Relaxed structures: LiCoN

Biaxial strain was applied to LiCoN in the (010) plane. Positive strain is tensile. Indices refer to the conventional cell of the ordered crystal (Pmn21). The atoms and the rest of the lattice relaxed, so that the only stress is the imposed one.

LiCoN (Pmn21), relaxed in r2SCAN (VASP):
{"group": "Pmn2_1", "cell": {"a": 2.775, "b": 4.768, "c": 4.231}, "sites": [["Co", "2a", 0, 0.4356, 0.6148], ["Li", "2a", 0, 0.0864, 0.0832], ["N", "2a", 0, 0.726, 0.3245]]}

LiCoN (Pmn21), relaxed in mBEEF (VASP):
{"group": "Pmn2_1", "cell": {"a": 2.75, "b": 4.747, "c": 4.179}, "sites": [["Co", "2a", 0, 0.4348, 0.6123], ["Li", "2a", 0, 0.0907, 0.0867], ["N", "2a", 0, 0.729, 0.3235]]}

LiCoN (Pmn21), +1.5% biaxial strain in the (010) plane, relaxed in r2SCAN (VASP):
{"group": "Pmn2_1", "cell": {"a": 2.817, "b": 4.711, "c": 4.294}, "sites": [["Co", "2a", 0, 0.4346, 0.618], ["Li", "2a", 0, 0.0842, 0.0791], ["N", "2a", 0, 0.7228, 0.3254]]}

LiCoN (Pmn21), +1.5% biaxial strain in the (010) plane, relaxed in PBEsol (VASP):
{"group": "Pmn2_1", "cell": {"a": 2.808, "b": 4.717, "c": 4.268}, "sites": [["Co", "2a", 0, 0.4358, 0.618], ["Li", "2a", 0, 0.0857, 0.0812], ["N", "2a", 0, 0.7209, 0.3232]]}

LiCoN (Pmn21), +3% biaxial strain in the (010) plane, relaxed in r2SCAN (VASP):
{"group": "Pmn2_1", "cell": {"a": 2.858, "b": 4.651, "c": 4.357}, "sites": [["Co", "2a", 0, 0.4341, 0.623], ["Li", "2a", 0, 0.0785, 0.0724], ["N", "2a", 0, 0.7189, 0.3271]]}

LiCoN (Pmn21), +3% biaxial strain in the (010) plane, relaxed in PBEsol (VASP):
{"group": "Pmn2_1", "cell": {"a": 2.849, "b": 4.661, "c": 4.331}, "sites": [["Co", "2a", 0, 0.4346, 0.6219], ["Li", "2a", 0, 0.0831, 0.0764], ["N", "2a", 0, 0.7167, 0.3243]]}

LiCoN (Pmn21), +4.5% biaxial strain in the (010) plane, relaxed in r2SCAN (VASP):
{"group": "Pmn2_1", "cell": {"a": 2.9, "b": 4.598, "c": 4.421}, "sites": [["Co", "2a", 0, 0.4333, 0.6271], ["Li", "2a", 0, 0.076, 0.0676], ["N", "2a", 0, 0.7142, 0.3278]]}

LiCoN (Pmn21), +4.5% biaxial strain in the (010) plane, relaxed in PBEsol (VASP):
{"group": "Pmn2_1", "cell": {"a": 2.891, "b": 4.606, "c": 4.394}, "sites": [["Co", "2a", 0, 0.4335, 0.6254], ["Li", "2a", 0, 0.0809, 0.0724], ["N", "2a", 0, 0.7118, 0.3246]]}

LiCoN (Pmn21), +4.5% biaxial strain in the (010) plane, relaxed in mBEEF (VASP):
{"group": "Pmn2_1", "cell": {"a": 2.878, "b": 4.582, "c": 4.366}, "sites": [["Co", "2a", 0, 0.4349, 0.6286], ["Li", "2a", 0, 0.0759, 0.0639], ["N", "2a", 0, 0.7189, 0.33]]}

LiCoN (Pmn21), +4.5% biaxial strain in the (010) plane, other dimensions held, relaxed in r2SCAN (VASP):
{"group": "Pmn2_1", "cell": {"a": 2.9, "b": 4.77, "c": 4.421}, "sites": [["Co", "2a", 0, 0.4339, 0.6255], ["Li", "2a", 0, 0.0834, 0.0707], ["N", "2a", 0, 0.71, 0.3263]]}

LiCoN (Pmn21), +4.5% biaxial strain in the (010) plane, other dimensions held, relaxed in PBEsol (VASP):
{"group": "Pmn2_1", "cell": {"a": 2.891, "b": 4.774, "c": 4.394}, "sites": [["Co", "2a", 0, 0.435, 0.6251], ["Li", "2a", 0, 0.0833, 0.0734], ["N", "2a", 0, 0.7081, 0.324]]}
